Relaxed structures: NaLaTi2O6

In NaLaTi2O6, a fraction x of the Na atoms was replaced by Li. Every composition used one cell of 20 atoms with 2 of these sites, and the atoms and the lattice relaxed.

LiLaTi2O6 (P4/mmm), relaxed in PBEsol:
{"group": "P4/mmm", "cell": {"a": 3.834, "c": 7.784}, "sites": [["La", "1b", 0, 0, 0.5], ["Li", "1a", 0, 0, 0], ["O", "1c", 0.5, 0.5, 0], ["O", "1d", 0.5, 0.5, 0.5], ["O", "4i", 0, 0.5, 0.2665], ["Ti", "2h", 0.5, 0.5, 0.2398]]}
